Relaxed structures: LaCuOSe

Films of LaCuOSe with (100) faces were cut to different thicknesses. Each has the bulk's composition, and bare surfaces. The in-plane lattice was held at the bulk's, and all atoms relaxed.

LaCuOSe (P4/nmm), relaxed in vdW-DF-C09 (SIESTA):
{"group": "P4/nmm", "origin": 2, "cell": {"a": 4.051, "c": 8.645}, "sites": [["Cu", "2b", 0.25, 0.75, 0.5], ["La", "2c", 0.25, 0.25, 0.8572], ["O", "2a", 0.25, 0.75, 0], ["Se", "2c", 0.25, 0.25, 0.325]]}

The (100) surface of LaCuOSe (P4/nmm), 4.0 Å film, relaxed in vdW-DF-C09 (SIESTA):
8
Lattice="4.0518 0 0 0 8.6432 0 0 0 15.0083" pbc="T T F"
Se 0 3.292 5.912
O 2.026 8.077 6.664
Cu 2.026 4.383 6.795
La 0 7.17 7.33
La 2.026 1.473 7.678
Cu 0 4.261 8.214
O 0 0.566 8.345
Se 2.026 5.351 9.097

The (100) surface of LaCuOSe (P4/nmm), 6.0 Å film, relaxed in vdW-DF-C09 (SIESTA):
12
Lattice="4.0518 0 0 0 8.6432 0 0 0 17.0166" pbc="T T F"
Se 0 2.997 6.301
O 2.026 8.513 6.475
La 0 7.518 6.579
Cu 2.026 4.13 7.003
O 0 0.094 8.508
La 2.026 1.329 8.508
Cu 0 4.02 8.508
Se 2.026 6.048 8.508
Cu 2.026 4.13 10.014
La 0 7.518 10.437
O 2.026 8.513 10.542
Se 0 2.997 10.715

The (100) surface of LaCuOSe (P4/nmm), 8.0 Å film, relaxed in vdW-DF-C09 (SIESTA):
16
Lattice="4.0518 0 0 0 8.6432 0 0 0 19.025" pbc="T T F"
Se 0 3.08 6.393
O 2.026 8.264 6.408
La 0 7.218 6.639
Cu 2.026 4.135 7.13
La 2.026 1.143 8.281
O 0 8.566 8.459
Cu 0 4.343 8.634
Se 2.026 6.016 8.675
Se 0 2.627 10.35
Cu 2.026 4.3 10.391
O 2.026 0.077 10.566
La 0 7.5 10.744
Cu 0 4.508 11.895
La 2.026 1.425 12.386
O 0 0.38 12.617
Se 2.026 5.563 12.632
